Relaxed structures: Ag5In3

In Ag5In3, one In atom in 12 (next to 8 Ag and 4 In) was replaced by Al, Ge or Cd. All runs used one cell of 32 atoms, in which the atoms and the lattice relaxed.

Ag5In3 (Cmmm), relaxed in r2SCAN:
{"group": "Cmmm", "cell": {"a": 8.293, "b": 8.578, "c": 4.332}, "sites": [["Ag", "2a", 0, 0, 0], ["Ag", "4e", 0.25, 0.25, 0], ["Ag", "4h", 0.2436, 0.5, 0.5], ["In", "2b", 0, 0.5, 0], ["In", "4j", 0, 0.2328, 0.5]]}

Ag5In3 (Cmmm), relaxed in PBEsol:
{"group": "Cmmm", "cell": {"a": 8.184, "b": 8.498, "c": 4.283}, "sites": [["Ag", "2a", 0, 0, 0], ["Ag", "4e", 0.25, 0.25, 0], ["Ag", "4h", 0.2422, 0.5, 0.5], ["In", "2b", 0, 0.5, 0], ["In", "4j", 0, 0.2315, 0.5]]}

Ag5In3 (Cmmm), relaxed in HSE06:
{"group": "Cmmm", "cell": {"a": 8.33, "b": 8.622, "c": 4.364}, "sites": [["Ag", "2a", 0, 0, 0], ["Ag", "4e", 0.25, 0.25, 0], ["Ag", "4h", 0.2426, 0.5, 0.5], ["In", "2b", 0, 0.5, 0], ["In", "4j", 0, 0.2326, 0.5]]}

Al substituting for In (next to 8 Ag and 4 In) in Ag5In3 (Cmmm), 1 in 12, relaxed in r2SCAN:
{"group": "Fmmm", "cell": {"a": 8.638, "b": 16.492, "c": 17.081}, "sites": [["Ag", "8h", 0, 0.2468, 0], ["Ag", "8i", 0, 0, 0.2481], ["Ag", "16k", 0.25, 0.1277, 0.25], ["Ag", "16m", 0, 0.1231, 0.378], ["Ag", "16m", 0, 0.1243, 0.1244], ["Ag", "16o", 0.2412, 0.1183, 0.5], ["Al", "4b", 0, 0, 0.5], ["In", "4a", 0, 0, 0], ["In", "8c", 0, 0.25, 0.25], ["In", "16j", 0.25, 0.25, 0.1157], ["In", "16n", 0.2452, 0, 0.3682]]}

Al substituting for In (next to 8 Ag and 4 In) in Ag5In3 (Cmmm), 1 in 12, relaxed in PBEsol:
{"group": "Fmmm", "cell": {"a": 8.547, "b": 16.283, "c": 16.931}, "sites": [["Ag", "8h", 0, 0.2473, 0.5], ["Ag", "8i", 0, 0, 0.2517], ["Ag", "16k", 0.25, 0.1285, 0.25], ["Ag", "16m", 0, 0.1231, 0.1222], ["Ag", "16m", 0, 0.1245, 0.3756], ["Ag", "16o", 0.2416, 0.1177, 0], ["Al", "4a", 0, 0, 0], ["In", "4b", 0, 0, 0.5], ["In", "8c", 0, 0.25, 0.25], ["In", "16j", 0.25, 0.25, 0.1151], ["In", "16n", 0.2459, 0, 0.1328]]}

Al substituting for In (next to 8 Ag and 4 In) in Ag5In3 (Cmmm), 1 in 12, relaxed in HSE06:
{"group": "Fmmm", "cell": {"a": 8.702, "b": 16.569, "c": 17.172}, "sites": [["Ag", "8h", 0, 0.2472, 0.5], ["Ag", "8i", 0, 0, 0.2516], ["Ag", "16k", 0.25, 0.1282, 0.25], ["Ag", "16m", 0, 0.1231, 0.1221], ["Ag", "16m", 0, 0.1244, 0.3755], ["Ag", "16o", 0.2418, 0.118, 0], ["Al", "4a", 0, 0, 0], ["In", "4b", 0, 0, 0.5], ["In", "8c", 0, 0.25, 0.25], ["In", "16j", 0.25, 0.25, 0.1156], ["In", "16n", 0.2457, 0, 0.132]]}

Ge substituting for In (next to 8 Ag and 4 In) in Ag5In3 (Cmmm), 1 in 12, relaxed in r2SCAN:
{"group": "Fmmm", "cell": {"a": 8.6, "b": 16.673, "c": 17.096}, "sites": [["Ag", "8h", 0, 0.2486, 0.5], ["Ag", "8i", 0, 0, 0.2503], ["Ag", "16k", 0.25, 0.1271, 0.25], ["Ag", "16m", 0, 0.1241, 0.375], ["Ag", "16m", 0, 0.1256, 0.1243], ["Ag", "16o", 0.2468, 0.1212, 0], ["Ge", "4a", 0, 0, 0], ["In", "4b", 0, 0, 0.5], ["In", "8c", 0, 0.25, 0.25], ["In", "16j", 0.25, 0.25, 0.1158], ["In", "16n", 0.2455, 0, 0.1315]]}

Ge substituting for In (next to 8 Ag and 4 In) in Ag5In3 (Cmmm), 1 in 12, relaxed in PBEsol:
{"group": "Fmmm", "cell": {"a": 8.511, "b": 16.421, "c": 16.961}, "sites": [["Ag", "8h", 0, 0.2486, 0.5], ["Ag", "8i", 0, 0, 0.2505], ["Ag", "16k", 0.25, 0.128, 0.25], ["Ag", "16m", 0, 0.1243, 0.3751], ["Ag", "16m", 0, 0.1253, 0.1242], ["Ag", "16o", 0.2466, 0.1203, 0], ["Ge", "4a", 0, 0, 0], ["In", "4b", 0, 0, 0.5], ["In", "8c", 0, 0.25, 0.25], ["In", "16j", 0.25, 0.25, 0.1152], ["In", "16n", 0.2459, 0, 0.1324]]}

Ge substituting for In (next to 8 Ag and 4 In) in Ag5In3 (Cmmm), 1 in 12, relaxed in HSE06:
{"group": "Fmmm", "cell": {"a": 8.678, "b": 16.703, "c": 17.209}, "sites": [["Ag", "8h", 0, 0.2483, 0.5], ["Ag", "8i", 0, 0, 0.2502], ["Ag", "16k", 0.25, 0.1277, 0.25], ["Ag", "16m", 0, 0.1241, 0.375], ["Ag", "16m", 0, 0.1257, 0.1242], ["Ag", "16o", 0.2465, 0.1205, 0], ["Ge", "4a", 0, 0, 0], ["In", "4b", 0, 0, 0.5], ["In", "8c", 0, 0.25, 0.25], ["In", "16j", 0.25, 0.25, 0.1157], ["In", "16n", 0.2455, 0, 0.1316]]}

Cd substituting for In (next to 8 Ag and 4 In) in Ag5In3 (Cmmm), 1 in 12, relaxed in r2SCAN:
{"group": "Fmmm", "cell": {"a": 8.693, "b": 16.352, "c": 17.234}, "sites": [["Ag", "8h", 0, 0.2488, 0], ["Ag", "8i", 0, 0, 0.2515], ["Ag", "16k", 0.25, 0.128, 0.25], ["Ag", "16m", 0, 0.1243, 0.1246], ["Ag", "16m", 0, 0.1252, 0.3755], ["Ag", "16o", 0.2491, 0.1211, 0], ["Cd", "4a", 0, 0, 0], ["In", "4b", 0, 0, 0.5], ["In", "8c", 0, 0.25, 0.25], ["In", "16j", 0.25, 0.25, 0.1166], ["In", "16n", 0.2476, 0, 0.1326]]}

Cd substituting for In (next to 8 Ag and 4 In) in Ag5In3 (Cmmm), 1 in 12, relaxed in PBEsol:
{"group": "Fmmm", "cell": {"a": 8.581, "b": 16.21, "c": 17.025}, "sites": [["Ag", "8h", 0, 0.2494, 0.5], ["Ag", "8i", 0, 0, 0.2485], ["Ag", "16k", 0.25, 0.1287, 0.25], ["Ag", "16m", 0, 0.1247, 0.3753], ["Ag", "16m", 0, 0.125, 0.1246], ["Ag", "16o", 0.2489, 0.1204, 0.5], ["Cd", "4b", 0, 0, 0.5], ["In", "4a", 0, 0, 0], ["In", "8c", 0, 0.25, 0.25], ["In", "16j", 0.25, 0.25, 0.1158], ["In", "16n", 0.2469, 0, 0.3667]]}

Cd substituting for In (next to 8 Ag and 4 In) in Ag5In3 (Cmmm), 1 in 12, relaxed in HSE06:
{"group": "Fmmm", "cell": {"a": 8.855, "b": 16.047, "c": 17.574}, "sites": [["Ag", "8h", 0, 0.2489, 0], ["Ag", "8i", 0, 0, 0.2514], ["Ag", "16k", 0.25, 0.1284, 0.25], ["Ag", "16m", 0, 0.1245, 0.1248], ["Ag", "16m", 0, 0.1251, 0.3754], ["Ag", "16o", 0.2492, 0.1208, 0], ["Cd", "4a", 0, 0, 0], ["In", "4b", 0, 0, 0.5], ["In", "8c", 0, 0.25, 0.25], ["In", "16j", 0.25, 0.25, 0.1171], ["In", "16n", 0.2475, 0, 0.132]]}
